Relaxed structures: La2O3

Shear strain was applied to La2O3 between [0001] and [1-100]. The strain is the decrease of the right angle between them, in hundredths of a radian. Only the atoms relaxed in the strained cells.

La2O3 (P-3m1), relaxed in HSE06 (VASP):
{"group": "P-3m1", "cell": {"a": 3.917, "c": 6.137}, "sites": [["La", "2d", "1/3", "2/3", 0.2474], ["O", "1a", 0, 0, 0], ["O", "2d", "1/3", "2/3", 0.6454]]}

La2O3 (P-3m1), relaxed in WC (SIESTA):
{"group": "P-3m1", "cell": {"a": 3.922, "c": 6.04}, "sites": [["La", "2d", "1/3", "2/3", 0.2444], ["O", "1a", 0, 0, 0], ["O", "2d", "1/3", "2/3", 0.6465]]}

La2O3 (P-3m1), +1.2% shear strain between [0001] and [1-100], relaxed in HSE06 (VASP):
{"group": "C2/m", "cell": {"a": 6.784, "b": 3.917, "c": 6.133, "beta": 90.69}, "sites": [["La", "4i", 0.1653, 0.5, 0.2474], ["O", "2a", 0, 0, 0], ["O", "4i", 0.1669, 0.5, 0.6454]]}

La2O3 (P-3m1), +1.2% shear strain between [0001] and [1-100], relaxed in PBEsol (VASP):
{"group": "C2/m", "cell": {"a": 6.763, "b": 3.905, "c": 6.036, "beta": 90.69}, "sites": [["La", "4i", 0.1655, 0.5, 0.2453], ["O", "2a", 0, 0, 0], ["O", "4i", 0.1668, 0.5, 0.6461]]}

La2O3 (P-3m1), +1.2% shear strain between [0001] and [1-100], relaxed in r2SCAN (VASP):
{"group": "C2/m", "cell": {"a": 6.809, "b": 3.931, "c": 6.12, "beta": 90.69}, "sites": [["La", "4i", 0.1654, 0.5, 0.2461], ["O", "2a", 0, 0, 0], ["O", "4i", 0.1668, 0.5, 0.6462]]}

La2O3 (P-3m1), +1.2% shear strain between [0001] and [1-100], relaxed in WC (SIESTA):
{"group": "C2/m", "cell": {"a": 6.793, "b": 3.922, "c": 6.04, "beta": 90.69}, "sites": [["La", "4i", 0.1657, 0.5, 0.2445], ["O", "2a", 0, 0, 0], ["O", "4i", 0.1666, 0.5, 0.6465]]}

La2O3 (P-3m1), +2.4% shear strain between [0001] and [1-100], relaxed in HSE06 (VASP):
{"group": "C2/m", "cell": {"a": 6.785, "b": 3.917, "c": 6.133, "beta": 91.38}, "sites": [["La", "4i", 0.1638, 0.5, 0.2475], ["O", "2a", 0, 0, 0], ["O", "4i", 0.1671, 0.5, 0.6454]]}

La2O3 (P-3m1), +2.4% shear strain between [0001] and [1-100], relaxed in PBEsol (VASP):
{"group": "C2/m", "cell": {"a": 6.764, "b": 3.905, "c": 6.036, "beta": 91.38}, "sites": [["La", "4i", 0.1643, 0.5, 0.2454], ["O", "2a", 0, 0, 0], ["O", "4i", 0.1669, 0.5, 0.646]]}

La2O3 (P-3m1), +2.4% shear strain between [0001] and [1-100], relaxed in r2SCAN (VASP):
{"group": "C2/m", "cell": {"a": 6.809, "b": 3.931, "c": 6.121, "beta": 91.38}, "sites": [["La", "4i", 0.1642, 0.5, 0.2462], ["O", "2a", 0, 0, 0], ["O", "4i", 0.167, 0.5, 0.6461]]}

La2O3 (P-3m1), +2.4% shear strain between [0001] and [1-100], relaxed in WC (SIESTA):
{"group": "C2/m", "cell": {"a": 6.794, "b": 3.922, "c": 6.041, "beta": 91.38}, "sites": [["La", "4i", 0.1646, 0.5, 0.2446], ["O", "2a", 0, 0, 0], ["O", "4i", 0.1667, 0.5, 0.6464]]}

La2O3 (P-3m1), +3.6% shear strain between [0001] and [1-100], relaxed in HSE06 (VASP):
{"group": "C2/m", "cell": {"a": 6.785, "b": 3.917, "c": 6.134, "beta": 92.06}, "sites": [["La", "4i", 0.1627, 0.5, 0.2476], ["O", "2a", 0, 0, 0], ["O", "4i", 0.1673, 0.5, 0.6453]]}

La2O3 (P-3m1), +3.6% shear strain between [0001] and [1-100], relaxed in PBEsol (VASP):
{"group": "C2/m", "cell": {"a": 6.764, "b": 3.905, "c": 6.037, "beta": 92.06}, "sites": [["La", "4i", 0.1632, 0.5, 0.2455], ["O", "2a", 0, 0, 0], ["O", "4i", 0.167, 0.5, 0.646]]}

La2O3 (P-3m1), +3.6% shear strain between [0001] and [1-100], relaxed in r2SCAN (VASP):
{"group": "C2/m", "cell": {"a": 6.81, "b": 3.931, "c": 6.121, "beta": 92.06}, "sites": [["La", "4i", 0.1631, 0.5, 0.2463], ["O", "2a", 0, 0, 0], ["O", "4i", 0.1671, 0.5, 0.6461]]}

La2O3 (P-3m1), +3.6% shear strain between [0001] and [1-100], relaxed in LDA (GPAW):
{"group": "C2/m", "cell": {"a": 6.734, "b": 3.887, "c": 5.961, "beta": 92.06}, "sites": [["La", "4i", 0.1634, 0.5, 0.2441], ["O", "2a", 0, 0, 0], ["O", "4i", 0.1669, 0.5, 0.6466]]}

La2O3 (P-3m1), +3.6% shear strain between [0001] and [1-100], relaxed in WC (SIESTA):
{"group": "C2/m", "cell": {"a": 6.794, "b": 3.922, "c": 6.041, "beta": 92.06}, "sites": [["La", "4i", 0.1636, 0.5, 0.2446], ["O", "2a", 0, 0, 0], ["O", "4i", 0.1668, 0.5, 0.6464]]}
